Trigonal Ir2Ga3 from first principles

Ir2Ga3 was modelled from Ir2In3 (P-3m1) by replacing In by Ga.

Our DFT code relaxed the cell in r2SCAN, with our DFT code's soft PAW datasets, plane waves to 500 eV, Gaussian smearing of 0.1 eV. A copy was also relaxed with the hybrid HSE06 (our DFT code), PBEsol (our DFT code) and the machine-learned potential PET-OMat-S.

Computing times, on virtual CPUs of a shared AMD EPYC server
Method | k-points | One run
r2SCAN (our DFT code) | 9×9×6 | 31 s on 1 CPU
PBEsol (our DFT code) | 9×9×6 | 15 s on 1 CPU
LAK (VASP) | 9×9×6 | not given
HSE06 (our DFT code) | 7×7×5 | 54 s on 2 CPUs
PET-OMat-S | n/a | under 1 s on 1 CPU
One run is the wall time to compute the 5-atom cell from scratch, at fixed geometry with those k-points, plus any analysis of its bands, orbitals and charges, which differs between methods.

HSE06 tends to make a metal's bands too wide and its moments too large, so a GGA is often nearer to measurement. The density of states is a broadened average over interpolated bands, and can be 20% or more from the value at the Fermi level itself.

The crystal is trigonal (P-3m1). Its primitive cell in POSCAR format:
Ir2Ga3
1.0
4.1916 0 0
-2.0958 3.6301 0
0 0 5.17
Ga Ir
3 2
Direct
0 0 0
0.3333 0.6667 0.6363
0.6667 0.3333 0.3637
0.3333 0.6667 0.1538
0.6667 0.3333 0.8462

Formation energy (eV/atom): r2SCAN gives −0.416, HSE06 gives −0.491, PBEsol gives −0.362, PET-OMat-S gives −0.381
Volume per atom (Å³): r2SCAN gives 15.73, HSE06 gives 15.72, PBEsol gives 15.63, PET-OMat-S gives 16.27
Bulk modulus (GPa): HSE06 gives 189, PBEsol gives 185, PET-OMat-S gives 159
Density of states at E_F (states/eV per atom): r2SCAN gives 0.49, HSE06 gives 0.41, PBEsol gives 0.53
Shear modulus (GPa): HSE06 gives 61, PBEsol gives 57, PET-OMat-S gives 49
Debye temperature from elasticity (K): HSE06 gives 295, PBEsol gives 286, PET-OMat-S gives 266
Highest phonon at Γ (cm⁻¹): r2SCAN gives 242, HSE06 gives 245, PBEsol gives 245, PET-OMat-S gives 228

It has no band gap in r2SCAN, and the states at the Fermi level are mainly Ir d and Ga p. It has none in HSE06 either.

At 0 K, r2SCAN finds no imaginary vibration at the zone centre.